Relaxed structures: HfCoAl5

One point defect at a time was put into HfCoAl5: Co-on-Al antisite (12-fold site); Al vacancy (11-fold site); Co vacancy. The perfect cell has 28 atoms. Its lattice was held, and the atoms relaxed.

HfCoAl5 (P4/mmm), relaxed in LDA (our DFT code):
{"group": "P4/mmm", "cell": {"a": 4.03, "c": 6.562}, "sites": [["Al", "1c", 0.5, 0.5, 0], ["Al", "4i", 0, 0.5, 0.3047], ["Co", "1b", 0, 0, 0.5], ["Hf", "1a", 0, 0, 0]]}

A neutral Co-on-Al antisite (12-fold site) in HfCoAl5 (P4/mmm), 28-atom cell, relaxed in r2SCAN (our DFT code):
{"group": "I4/mmm", "cell": {"a": 8.16, "c": 13.241}, "sites": [["Al", "2a", 0, 0, 0], ["Al", "4c", 0, 0.5, 0], ["Al", "16n", 0, 0.2355, 0.3537], ["Al", "16n", 0, 0.2553, 0.1561], ["Co", "2b", 0, 0, 0.5], ["Co", "8f", 0.25, 0.25, 0.25], ["Hf", "8h", 0.2447, 0.2447, 0]]}

A neutral Co-on-Al antisite (12-fold site) in HfCoAl5 (P4/mmm), 28-atom cell, relaxed in PBEsol (VASP):
{"group": "I4/mmm", "cell": {"a": 8.141, "c": 13.238}, "sites": [["Al", "2a", 0, 0, 0], ["Al", "4c", 0, 0.5, 0], ["Al", "16n", 0, 0.2358, 0.354], ["Al", "16n", 0, 0.2554, 0.1558], ["Co", "2b", 0, 0, 0.5], ["Co", "8f", 0.25, 0.25, 0.25], ["Hf", "8h", 0.245, 0.245, 0]]}

A neutral Co-on-Al antisite (12-fold site) in HfCoAl5 (P4/mmm), 28-atom cell, relaxed in LDA (our DFT code):
{"group": "I4/mmm", "cell": {"a": 8.06, "c": 13.124}, "sites": [["Al", "2a", 0, 0, 0], ["Al", "4c", 0, 0.5, 0], ["Al", "16n", 0, 0.2357, 0.3542], ["Al", "16n", 0, 0.2554, 0.156], ["Co", "2b", 0, 0, 0.5], ["Co", "8f", 0.25, 0.25, 0.25], ["Hf", "8h", 0.2447, 0.2447, 0]]}

A neutral Al vacancy (11-fold site) in HfCoAl5 (P4/mmm), 28-atom cell, relaxed in r2SCAN (our DFT code):
27
Lattice="0 8.1603 0 -8.1603 0 0 4.0801 4.0801 6.6207" pbc="T T T"
Al -6.153 2.04 0.036
Al -2.007 2.04 0.036
Hf -4.08 4.097 0.005
Hf 0 4.114 0
Hf -4.08 8.143 0.005
Hf 0 8.126 0
Al -4.08 2.04 2.02
Al -6.17 4.012 2.037
Al -1.99 4.012 2.037
Al -4.08 6.12 2.029
Al 0 6.12 2.031
Al -6.17 8.229 2.037
Al -1.99 8.229 2.037
Co -4.08 4.081 3.306
Co -4.08 8.16 3.306
Co 0 4.171 3.361
Co 0 8.069 3.361
Al 0 10.2 4.3
Al -2.035 4.084 4.601
Al 2.035 4.084 4.601
Al -4.08 6.12 4.625
Al 0 6.12 4.646
Al -2.035 8.157 4.601
Al 2.035 8.157 4.601
Al -4.08 10.2 4.59
Al -2.025 10.2 6.612
Al 2.025 10.2 6.612

A neutral Al vacancy (11-fold site) in HfCoAl5 (P4/mmm), 28-atom cell, relaxed in PBEsol (VASP):
27
Lattice="0 8.1415 0 -8.1415 0 0 4.0707 4.0707 6.6191" pbc="T T T"
Al -6.145 2.035 0.041
Al -1.996 2.035 0.041
Hf -4.071 4.087 0.005
Hf -4.071 8.125 0.005
Al -4.071 2.035 2.014
Al -6.159 3.994 2.034
Al -1.982 3.994 2.034
Al -4.071 6.106 2.023
Al 0 6.106 2.023
Al -6.159 8.218 2.034
Al -1.982 8.218 2.034
Co -4.071 4.072 3.303
Co -4.071 8.141 3.303
Co 0 4.165 3.36
Co 0 8.048 3.36
Al 0 10.177 4.283
Al -2.031 4.077 4.606
Al 2.031 4.077 4.606
Al -4.071 6.106 4.626
Al -2.031 8.135 4.606
Al 2.031 8.135 4.606
Al -4.071 10.177 4.592
Al 0 6.106 4.654
Hf -4.071 8.175 6.617
Al -2.019 10.177 6.609
Al 2.019 10.177 6.609
Hf -4.071 12.178 6.617

A neutral Al vacancy (11-fold site) in HfCoAl5 (P4/mmm), 28-atom cell, relaxed in LDA (our DFT code):
27
Lattice="0 8.06 0 -8.06 0 0 4.03 4.03 6.5621" pbc="T T T"
Al -6.087 2.015 0.042
Al -1.973 2.015 0.042
Hf -4.03 4.045 0.007
Hf -4.03 8.045 0.007
Al -4.03 2.015 1.998
Al -6.1 3.953 2.018
Al -1.96 3.953 2.018
Al -4.03 6.045 2.006
Al 0 6.045 2.006
Al -6.1 8.137 2.018
Al -1.96 8.137 2.018
Co -4.03 4.031 3.275
Co 0 4.127 3.333
Co 0 7.963 3.333
Co -4.03 8.059 3.275
Al 0 10.075 4.232
Al -2.011 4.037 4.567
Al 2.011 4.037 4.567
Al -4.03 6.045 4.586
Al 0 6.045 4.616
Al -2.011 8.053 4.567
Al 2.011 8.053 4.567
Al -4.03 10.075 4.552
Hf -4.03 8.096 6.559
Al -1.997 10.075 6.551
Al 1.997 10.075 6.551
Hf -4.03 12.054 6.559

A neutral Co vacancy in HfCoAl5 (P4/mmm), 28-atom cell, relaxed in r2SCAN (our DFT code):
{"group": "I4/mmm", "cell": {"a": 8.16, "c": 13.241}, "sites": [["Al", "8f", 0.25, 0.25, 0.25], ["Al", "16n", 0, 0.2463, 0.0982], ["Al", "16n", 0, 0.2512, 0.4022], ["Co", "2b", 0, 0, 0.5], ["Co", "4c", 0, 0.5, 0], ["Hf", "4d", 0, 0.5, 0.25], ["Hf", "4e", 0, 0, 0.2514]]}

A neutral Co vacancy in HfCoAl5 (P4/mmm), 28-atom cell, relaxed in PBEsol (VASP):
{"group": "I4/mmm", "cell": {"a": 8.141, "c": 13.238}, "sites": [["Al", "8f", 0.25, 0.25, 0.25], ["Al", "16n", 0, 0.246, 0.0983], ["Al", "16n", 0, 0.2513, 0.4019], ["Co", "2b", 0, 0, 0.5], ["Co", "4c", 0, 0.5, 0], ["Hf", "4d", 0, 0.5, 0.25], ["Hf", "4e", 0, 0, 0.2514]]}

A neutral Co vacancy in HfCoAl5 (P4/mmm), 28-atom cell, relaxed in LDA (our DFT code):
{"group": "I4/mmm", "cell": {"a": 8.06, "c": 13.124}, "sites": [["Al", "8f", 0.25, 0.25, 0.25], ["Al", "16n", 0, 0.2464, 0.0983], ["Al", "16n", 0, 0.2513, 0.402], ["Co", "2b", 0, 0, 0.5], ["Co", "4c", 0, 0.5, 0], ["Hf", "4d", 0, 0.5, 0.25], ["Hf", "4e", 0, 0, 0.2511]]}
